Ag3Rh3Cu6Al4 (Cm)

This crystal was built from Rh3Co3Al2 (Pm; itself made from Co3Al by substitution) by replacing 50% of the Rh by Ag in an ordered pattern, then replacing Co by Cu.

The geometry is from PBEsol (420 eV cutoff) under symmetry constraints. Single-point runs followed with the hybrid HSE06. Values from the machine-learned potential MACE-MPA-0 follow a separate relaxation.

Computing times, on virtual CPUs of a shared AMD EPYC server
Method | k-points | One run
PBEsol | 6×6×6 | 2.8 min on 1 CPU
r2SCAN | 6×6×6 | 80 s on 2 CPUs
HSE06 | 6×6×6 | 1.9 min on 12 CPUs
MACE-MPA-0 | n/a | under 1 s on 1 CPU
One run is the wall time to compute the 16-atom cell from scratch, at fixed geometry with those k-points, plus any analysis of its bands, orbitals and charges, which differs between methods.

HSE06 tends to make a metal's bands too wide and its moments too large, so a GGA is often nearer to measurement. The density of states is a broadened average over interpolated bands, and can be 20% or more from the value at the Fermi level itself.

Method | Formation energy (eV/atom) | Volume per atom (Å³) | Bulk modulus (GPa) | Density of states within 0.4 eV of E_F (states/eV per atom)
PBEsol | −0.271 | 13.46 | n/a | 0.30
HSE06 | n/a | n/a | n/a | 0.23
MACE-MPA-0 | −0.263 | 14.10 | 127 | n/a

It has no band gap in PBEsol. It has none in HSE06 either.

At 0 K, PBEsol finds no imaginary vibration at the zone centre.

The crystal is monoclinic (Cm). Its primitive cell in POSCAR format:
Ag3Rh3Cu6Al4
1.0
7.3667 0 0.0162
3.6719 4.0656 3.604
3.6719 -4.0656 3.604
Al Cu Ag Rh
4 6 3 3
Direct
0.4017 0.3853 0.8853
0.353 0.912 0.412
0.6926 0.3097 0.3255
0.6926 0.8255 0.8097
0.8367 0.3624 0.8624
0.8453 0.8608 0.3608
0.0845 0.4161 0.4204
0.0845 0.9204 0.9161
0.1866 0.1275 0.1275
0.1866 0.6275 0.6275
0.3403 0.6625 0.1625
0.3412 0.1636 0.6636
0.8924 0.5904 0.0904
0.8888 0.0888 0.5888
0.5866 0.119 0.1285
0.5866 0.6285 0.619